Mn4PtHg (Pmc21)

The starting structure is that of Mg4AuHg (Pmc21), with Mg replaced by Mn, and Au replaced by Pt.

Method
VASP relaxed the atoms and the lattice in PBE, with PBE PAW potentials (Mn_pv, Pt, Hg), a 520 eV cutoff, Gaussian smearing of 0.1 eV and 7×3×5 k-points along the computed cell's own vectors. The spins are collinear and spin–orbit coupling is left out, so no moment has an orbital part. An atom's moment is the part within a sphere round it, so the atoms' moments needn't add up to the cell's. In a test, such moments on V to Ni lay typically 0.2 to 0.4 μB from measured ordered moments. In a test, a search of spin orders like the one below ended with antiparallel spins for three in four known antiferromagnets, and with parallel ones for seven in eight ferromagnets.

Computing times, on virtual CPUs of a shared Intel Xeon server
Method | k-points | Work | Runs | Total CPU time
PBE (VASP) | 7×3×5 | 1 cell of 12 atoms, relaxed | 15 | 6 h
A total includes any relaxation, mostly from another method's geometry, and further runs for band edges, spin states, other properties or references, whose cells and meshes can differ.

The PBE formation energy is against the pure elements, each relaxed by the same method, and has no fitted corrections. In a test on known compounds, such values lay typically 0.05 eV per atom from measured enthalpies, and over 0.18 in one case of ten.

Structure
The crystal is orthorhombic (Pmc21). Its 12-atom cell in fractional coordinates:
a, b, c = 3.98, 8.283, 5.549 Å; α, β, γ = 90°, 90°, 90°
Mn 0.5 0.4856 0.1514
Mn 0.5 0.5144 0.6514
Mn 0 0.004 0.8519
Mn 0 0.996 0.3519
Mn 0.5 0.1687 0.619
Mn 0.5 0.8313 0.119
Mn 0 0.3122 0.3714
Mn 0 0.6878 0.8714
Pt 0.5 0.1518 0.1368
Pt 0.5 0.8482 0.6368
Hg 0 0.3426 0.8695
Hg 0 0.6574 0.3695

Spin moments in μB, in the same order of atoms:
PBE: 3.50 −3.50 −3.34 3.34 3.46 −3.46 −3.41 3.41 0.01 −0.01 −0.01 0.01

Results
Property | Method and value
Net spin moment of the 12-atom cell | PBE gives 0.00 μB
Formation energy | PBE gives 0.074 eV/atom
Volume | PBE gives 15.25 Å³ per atom

In PBE the state given has antiparallel spins that cancel, and no gap or one of under 0.1 eV. Its spins started with sizes of 4 μB on Mn. The crystal was first relaxed from a start with parallel spins, and two other patterns of signs were then tried at that geometry. The lower lay 158 meV per atom of Mn below the first state, so it was relaxed in its turn and is the one given. The first had parallel spins, with a net moment of 29.94 μB for this cell. An order that wasn't tried may lie lower. The relaxation kept the symmetry of the atoms and their starting spins. Any distortions of under 0.02 Å were then averaged out.

As the formation energy is positive, the crystal is unstable against its elements in this method.